Relaxed structures: La5P4Sb

Biaxial strain was applied to La5P4Sb in the (001) plane. Positive strain is tensile. Indices refer to the conventional cell of the ordered crystal (C2/m). On the cubic axes of the simpler crystal in which P and Sb aren't told apart, (001) is of the type {311}. The atoms and the rest of the lattice relaxed, so that the only stress is the imposed one.

La5P4Sb (C2/m), -1% biaxial strain in the (001) plane, relaxed in PBEsol (VASP):
{"group": "C2/m", "cell": {"a": 14.106, "b": 4.233, "c": 10.63, "beta": 119.6}, "sites": [["La", "2a", 0, 0, 0], ["La", "4i", 0.108, 0.5, 0.3906], ["La", "4i", 0.2044, 0, 0.8118], ["P", "4i", 0.0977, 0.5, 0.8995], ["P", "4i", 0.2022, 0, 0.2951], ["Sb", "2c", 0, 0, 0.5]]}

La5P4Sb (C2/m), -0.5% biaxial strain in the (001) plane, relaxed in PBEsol (VASP):
{"group": "C2/m", "cell": {"a": 14.177, "b": 4.255, "c": 10.591, "beta": 119.61}, "sites": [["La", "2a", 0, 0, 0], ["La", "4i", 0.108, 0.5, 0.3909], ["La", "4i", 0.2046, 0, 0.8117], ["P", "4i", 0.0977, 0.5, 0.8995], ["P", "4i", 0.2021, 0, 0.2952], ["Sb", "2c", 0, 0, 0.5]]}

La5P4Sb (C2/m), +0.5% biaxial strain in the (001) plane, relaxed in PBEsol (VASP):
{"group": "C2/m", "cell": {"a": 14.319, "b": 4.298, "c": 10.518, "beta": 119.63}, "sites": [["La", "2a", 0, 0, 0], ["La", "4i", 0.1079, 0.5, 0.3916], ["La", "4i", 0.2049, 0, 0.8117], ["P", "4i", 0.0978, 0.5, 0.8996], ["P", "4i", 0.2019, 0, 0.2955], ["Sb", "2c", 0, 0, 0.5]]}

La5P4Sb (C2/m), +1% biaxial strain in the (001) plane, relaxed in PBEsol (VASP):
{"group": "C2/m", "cell": {"a": 14.391, "b": 4.319, "c": 10.483, "beta": 119.66}, "sites": [["La", "2a", 0, 0, 0], ["La", "4i", 0.1079, 0.5, 0.3919], ["La", "4i", 0.2051, 0, 0.8117], ["P", "4i", 0.0978, 0.5, 0.8996], ["P", "4i", 0.2018, 0, 0.2956], ["Sb", "2c", 0, 0, 0.5]]}

La5P4Sb (C2/m), +1% biaxial strain in the (001) plane, other dimensions held, relaxed in PBEsol (VASP):
{"group": "C2/m", "cell": {"a": 14.391, "b": 4.319, "c": 10.58, "beta": 119.86}, "sites": [["La", "2a", 0, 0, 0], ["La", "4i", 0.1078, 0.5, 0.3915], ["La", "4i", 0.2051, 0, 0.8117], ["P", "4i", 0.0979, 0.5, 0.8997], ["P", "4i", 0.2016, 0, 0.2955], ["Sb", "2c", 0, 0, 0.5]]}
